Triclinic C12H12N2Po2 from first principles

This crystal was modelled from C12H12N2Te2 (P-1) by replacing Te by Po.

Method
The geometry is from HSE06+D3 (VASP, 520 eV cutoff) under symmetry constraints. Single-point runs followed with HLE17 (VASP) and the hybrid DSH (VASP).

Computing times, on virtual CPUs of a shared AMD EPYC server
Method | k-points | One run
HSE06+D3 (VASP) | 3×2×3 | not given
r2SCAN+D3(BJ) (our DFT code) | 4×3×4 | 1.8 min on 1 CPU
HLE17 (VASP) | 4×3×4 | not given
DSH (VASP) | 2×2×2 | not given
One run is the wall time to compute the 28-atom cell from scratch, at fixed geometry with those k-points, plus any analysis of its bands, orbitals and charges, which differs between methods. One run of DSH (VASP) leaves out the run for its permittivity. Semilocal runs correct the energies, forces and stresses of HSE06+D3 (VASP) for a coarse k-mesh, and a single run's time leaves them out.

Spin-orbit coupling splits the 6p bands of Po by 2 eV or more, so the gaps, masses and densities of states of a method without it are rough. HSE06+D3 (VASP): In tests on layered crystals, this functional mostly had a layer's own lattice within 1%, but put the layers 2 to 3% too far apart. HLE17 is the meta-GGA TPSS with its exchange raised by a quarter and its correlation halved, for band gaps. DSH is the doubly screened hybrid on PBE, with full exact exchange at short range, a share 1/ε∞ at long range, and a range that follows from the valence electrons' density. By the cell's electronic permittivity in r2SCAN, 1/ε∞ is 25.1%. The HSE06+D3 k-mesh is coarse, which can put its gap about 0.05 eV off.

Structure
Triclinic, P-1 (No. 2), with a = 6.681 Å, b = 7.824 Å, c = 7.870 Å, α = 62.6°, β = 88.0°, γ = 68.5°
H 2i (0.498, 0.642, 0.356), 2i (0.387, 0.064, 0.836), 2i (0.018, 0.146, 0.933), 2i (0.306, 0.611, 0.044), 2i (0.415, 0.386, 0.273), 2i (0.306, 0.371, 0.081)
C 2i (0.014, 0.630, 0.680), 2i (0.341, 0.387, 0.686), 2i (0.278, 0.224, 0.794), 2i (0.073, 0.270, 0.847), 2i (0.065, 0.524, 0.208), 2i (0.284, 0.471, 0.149)
N 2i (0.212, 0.587, 0.629)
Po 2i (0.189, 0.034, 0.421)

Stability
At 0 K, rVV10 in our DFT code finds no imaginary vibration at the zone centre.

Properties
Property | Method and value
Band gap (eV) | HSE06+D3 gives 1.64, HLE17 gives 1.23, DSH gives 2.48
Volume per atom (Å³) | HSE06+D3 gives 11.98

In HSE06+D3 the gap is nearly direct. The machine-learned potential PET-MAD-S 1.6+D3(BJ) has no result, as it relaxes the crystal to another structure.